Relaxed structures: ZrTi5

A uniaxial stress strained ZrTi5 along [11-20]. Positive strain is tensile. The atoms and the rest of the lattice relaxed, so that the only stress is the imposed one.

ZrTi5 (P-6m2), relaxed in PBEsol (Quantum ESPRESSO):
{"group": "P-6m2", "cell": {"a": 2.943, "c": 14.127}, "sites": [["Ti", "1c", "1/3", "2/3", 0], ["Ti", "2h", "1/3", "2/3", 0.3193], ["Ti", "2i", "2/3", "1/3", 0.1612], ["Zr", "1f", "2/3", "1/3", 0.5]]}

ZrTi5 (P-6m2), +1% uniaxial strain along [11-20], relaxed in PBEsol (Quantum ESPRESSO):
{"group": "Amm2", "cell": {"a": 14.091, "b": 2.973, "c": 5.078}, "sites": [["Ti", "2a", 0, 0, 0.3305], ["Ti", "4c", 0.1612, 0, 0.669], ["Ti", "4c", 0.3195, 0, 0.3304], ["Zr", "2b", 0.5, 0, 0.6706]]}

ZrTi5 (P-6m2), +2% uniaxial strain along [11-20], relaxed in PBEsol (Quantum ESPRESSO):
{"group": "Amm2", "cell": {"a": 14.05, "b": 3.002, "c": 5.057}, "sites": [["Ti", "2a", 0, 0, 0.3276], ["Ti", "4c", 0.1611, 0, 0.6718], ["Ti", "4c", 0.3196, 0, 0.3276], ["Zr", "2b", 0.5, 0, 0.6736]]}

ZrTi5 (P-6m2), +3% uniaxial strain along [11-20], relaxed in PBEsol (Quantum ESPRESSO):
{"group": "Amm2", "cell": {"a": 14.003, "b": 3.031, "c": 5.034}, "sites": [["Ti", "2a", 0, 0, 0.3245], ["Ti", "4c", 0.161, 0, 0.6745], ["Ti", "4c", 0.3197, 0, 0.3247], ["Zr", "2b", 0.5, 0, 0.6772]]}

ZrTi5 (P-6m2), +3% uniaxial strain along [11-20], other dimensions held, relaxed in PBEsol (Quantum ESPRESSO):
{"group": "Amm2", "cell": {"a": 14.127, "b": 3.031, "c": 5.098}, "sites": [["Ti", "2a", 0, 0, 0.3275], ["Ti", "4c", 0.1611, 0, 0.672], ["Ti", "4c", 0.3195, 0, 0.3276], ["Zr", "2b", 0.5, 0, 0.6734]]}
